Relaxed structures: Ni4GeSi

Biaxial strain was applied to Ni4GeSi in the (100) plane. Positive strain is tensile. Indices refer to the conventional cell of the ordered crystal (Pmc21). The atoms and the rest of the lattice relaxed, so that the only stress is the imposed one.

Ni4GeSi (Pmc21), relaxed in PBEsol (VASP):
{"group": "Pmc2_1", "cell": {"a": 3.742, "b": 7.108, "c": 4.984}, "sites": [["Ge", "2a", 0, 0.1367, 0.2907], ["Ni", "2a", 0, 0.1971, 0.8235], ["Ni", "2a", 0, 0.4604, 0.4601], ["Ni", "2b", 0.5, 0.0442, 0.5507], ["Ni", "2b", 0.5, 0.3169, 0.1665], ["Si", "2b", 0.5, 0.3639, 0.7085]]}

Ni4GeSi (Pmc21), -0.8% biaxial strain in the (100) plane, relaxed in PBEsol (VASP):
{"group": "Pmc2_1", "cell": {"a": 3.771, "b": 7.051, "c": 4.944}, "sites": [["Ge", "2a", 0, 0.138, 0.2919], ["Ni", "2a", 0, 0.1966, 0.8219], ["Ni", "2a", 0, 0.4616, 0.4615], ["Ni", "2b", 0.5, 0.043, 0.5488], ["Ni", "2b", 0.5, 0.3167, 0.1686], ["Si", "2b", 0.5, 0.3625, 0.7073]]}

Ni4GeSi (Pmc21), -1.6% biaxial strain in the (100) plane, relaxed in PBEsol (VASP):
{"group": "Pmc2_1", "cell": {"a": 3.8, "b": 6.994, "c": 4.904}, "sites": [["Ge", "2a", 0, 0.1391, 0.2929], ["Ni", "2a", 0, 0.1962, 0.8204], ["Ni", "2a", 0, 0.4627, 0.4627], ["Ni", "2b", 0.5, 0.042, 0.5472], ["Ni", "2b", 0.5, 0.3164, 0.1706], ["Si", "2b", 0.5, 0.3613, 0.7062]]}

Ni4GeSi (Pmc21), -2.4% biaxial strain in the (100) plane, relaxed in PBEsol (VASP):
{"group": "Pmc2_1", "cell": {"a": 3.829, "b": 6.937, "c": 4.864}, "sites": [["Ge", "2a", 0, 0.1406, 0.2937], ["Ni", "2a", 0, 0.1955, 0.8185], ["Ni", "2a", 0, 0.4641, 0.4645], ["Ni", "2b", 0.5, 0.0406, 0.5448], ["Ni", "2b", 0.5, 0.3166, 0.173], ["Si", "2b", 0.5, 0.3597, 0.7055]]}

Ni4GeSi (Pmc21), -2.4% biaxial strain in the (100) plane, other dimensions held, relaxed in PBEsol (VASP):
{"group": "Pmc2_1", "cell": {"a": 3.742, "b": 6.937, "c": 4.864}, "sites": [["Ge", "2a", 0, 0.1394, 0.2946], ["Ni", "2a", 0, 0.1956, 0.8212], ["Ni", "2a", 0, 0.4637, 0.4613], ["Ni", "2b", 0.5, 0.04, 0.5485], ["Ni", "2b", 0.5, 0.3169, 0.1699], ["Si", "2b", 0.5, 0.3608, 0.7044]]}
